Relaxed structures: CsRbMg2P2

In CsRbMg2P2, every P atom was replaced by As or Sb. Each began in the structure of CsRbMg2P2, and the atoms and the lattice relaxed within its symmetry.

CsRbMg2P2 (P4mm), relaxed in vdW-DF3-opt2 (Quantum ESPRESSO):
{"group": "P4mm", "cell": {"a": 4.484, "c": 8.151}, "sites": [["Cs", "1a", 0, 0, 0.0072], ["Mg", "2c", 0, 0.5, 0.6398], ["P", "1a", 0, 0, 0.4677], ["P", "1b", 0.5, 0.5, 0.8108], ["Rb", "1b", 0.5, 0.5, 0.2904]]}

CsRbMg2P2 (P4mm), relaxed in vdW-DF-cx (SIESTA):
{"group": "P4mm", "cell": {"a": 4.51, "c": 8.176}, "sites": [["Cs", "1a", 0, 0, 0.0045], ["Mg", "2c", 0, 0.5, 0.6401], ["P", "1a", 0, 0, 0.4655], ["P", "1b", 0.5, 0.5, 0.8141], ["Rb", "1b", 0.5, 0.5, 0.2915]]}

CsRbMg2Sb2 (P4mm), relaxed in vdW-DF-cx (SIESTA):
{"group": "P4mm", "cell": {"a": 4.895, "c": 8.751}, "sites": [["Cs", "1a", 0, 0, 0.9998], ["Mg", "2c", 0, 0.5, 0.6407], ["Rb", "1b", 0.5, 0.5, 0.294], ["Sb", "1a", 0, 0, 0.4508], ["Sb", "1b", 0.5, 0.5, 0.8296]]}
